Crystal record: CrCoSn2 (P2/m)

CrCoSn2 was built from FeCoSn2 (P2/m) by replacing Fe by Cr.

Method
Structure relaxed by PBEsol in the program VASP. Also run on that structure: r2SCAN (VASP). Relaxed separately: the machine-learned potential MACE-MPA-0.

Computing times, on virtual CPUs of a shared server
Method | k-points | One run
PBEsol (VASP) | 6×7×3 | 2.6 min on 16 CPUs
r2SCAN (VASP) | 6×7×3 | 7.1 min on 12 CPUs
MACE-MPA-0 | n/a | under 1 s on 1 CPU
One run is the wall time to compute the 12-atom cell from scratch, at fixed geometry with those k-points, plus any analysis of its bands, orbitals and charges, which differs between methods.

The density of states is a broadened average over interpolated bands, and can be 20% or more from the value at the Fermi level itself. The spins were started parallel, and another order may lie lower.

Structure
The crystal is monoclinic (P2/m). Its primitive cell in extended XYZ format, in Å:
12
Lattice="5.2325 0 -0.0141 0 4.3752 0 -0.0979 0 9.2013" pbc="T T T"
Cr 2.567 0 4.594
Cr 2.616 0 -0.007
Cr -0.049 0 4.601
Co 3.844 0 2.316
Co 1.29 0 6.871
Co 0 0 0
Sn 3.964 2.188 0.79
Sn 1.258 2.188 5.373
Sn 1.171 2.188 8.398
Sn 3.877 2.188 3.814
Sn 3.904 0 6.913
Sn 1.23 0 2.275

Stability
At 0 K, MACE-MPA-0 finds no imaginary vibration in a supercell of 48 atoms. In PBEsol it is unstable against its elements.

Properties
Property | Method and value
Formation energy (eV/atom) | PBEsol gives 0.026, MACE-MPA-0 gives 0.083
Spin moment per atom (μB) | PBEsol gives 0.59, r2SCAN gives 0.89
Volume per atom (Å³) | PBEsol gives 17.55, MACE-MPA-0 gives 18.16
Bulk modulus (GPa) | MACE-MPA-0 gives 99
Density of states within 0.4 eV of E_F (states/eV per atom) | PBEsol gives 0.84, r2SCAN gives 0.52

It has no band gap in PBEsol, and the states at the Fermi level are mainly Cr d and Co d. Local-orbital PBE in the program CP2K has no result, as it didn't converge within the allowed steps.